Relaxed structures: Al2B3N2P3

A uniaxial stress strained Al2B3N2P3 along [010]. Positive strain is tensile. Indices refer to the conventional cell of the ordered crystal (Cm). The atoms and the rest of the lattice relaxed, so that the only stress is the imposed one.

Al2B3N2P3 (Cm), -1.5% uniaxial strain along [010], relaxed in LDA (VASP):
{"group": "Cm", "cell": {"a": 19.333, "b": 2.959, "c": 4.113, "beta": 101.46}, "sites": [["Al", "2a", 0.2086, 0, 0.3635], ["Al", "2a", 0.4808, 0.5, 0.9362], ["B", "2a", 0.0393, 0.5, 0.483], ["B", "2a", 0.336, 0.5, 0.8967], ["B", "2a", 0.4089, 0, 0.3771], ["N", "2a", 0.4038, 0.5, 0.1683], ["N", "2a", 0.4772, 0, 0.6472], ["P", "2a", 0.084, 0, 0.3597], ["P", "2a", 0.2323, 0.5, 0.9199], ["P", "2a", 0.3291, 0, 0.5984]]}

Al2B3N2P3 (Cm), +1.5% uniaxial strain along [010], relaxed in LDA (VASP):
{"group": "Cm", "cell": {"a": 19.275, "b": 3.049, "c": 4.08, "beta": 101.4}, "sites": [["Al", "2a", 0.2083, 0, 0.3584], ["Al", "2a", 0.4807, 0.5, 0.9329], ["B", "2a", 0.0403, 0.5, 0.4857], ["B", "2a", 0.3359, 0.5, 0.8954], ["B", "2a", 0.4091, 0, 0.3788], ["N", "2a", 0.4038, 0.5, 0.1681], ["N", "2a", 0.4775, 0, 0.6494], ["P", "2a", 0.0838, 0, 0.3641], ["P", "2a", 0.2316, 0.5, 0.9178], ["P", "2a", 0.329, 0, 0.5995]]}

Al2B3N2P3 (Cm), +3% uniaxial strain along [010], relaxed in LDA (VASP):
{"group": "Cm", "cell": {"a": 19.246, "b": 3.094, "c": 4.064, "beta": 101.36}, "sites": [["Al", "2a", 0.2082, 0, 0.3559], ["Al", "2a", 0.4806, 0.5, 0.9311], ["B", "2a", 0.0408, 0.5, 0.4872], ["B", "2a", 0.3358, 0.5, 0.895], ["B", "2a", 0.4093, 0, 0.3798], ["N", "2a", 0.4039, 0.5, 0.1679], ["N", "2a", 0.4777, 0, 0.6505], ["P", "2a", 0.0836, 0, 0.3656], ["P", "2a", 0.2313, 0.5, 0.917], ["P", "2a", 0.3289, 0, 0.6001]]}

Al2B3N2P3 (Cm), +3% uniaxial strain along [010], other dimensions held, relaxed in LDA (VASP):
{"group": "Cm", "cell": {"a": 19.304, "b": 3.094, "c": 4.097, "beta": 101.45}, "sites": [["Al", "2a", 0.2084, 0, 0.3562], ["Al", "2a", 0.4803, 0.5, 0.9305], ["B", "2a", 0.0404, 0.5, 0.4861], ["B", "2a", 0.336, 0.5, 0.8953], ["B", "2a", 0.4093, 0, 0.3801], ["N", "2a", 0.4039, 0.5, 0.168], ["N", "2a", 0.4776, 0, 0.6497], ["P", "2a", 0.0832, 0, 0.3643], ["P", "2a", 0.2317, 0.5, 0.9184], ["P", "2a", 0.3291, 0, 0.6014]]}
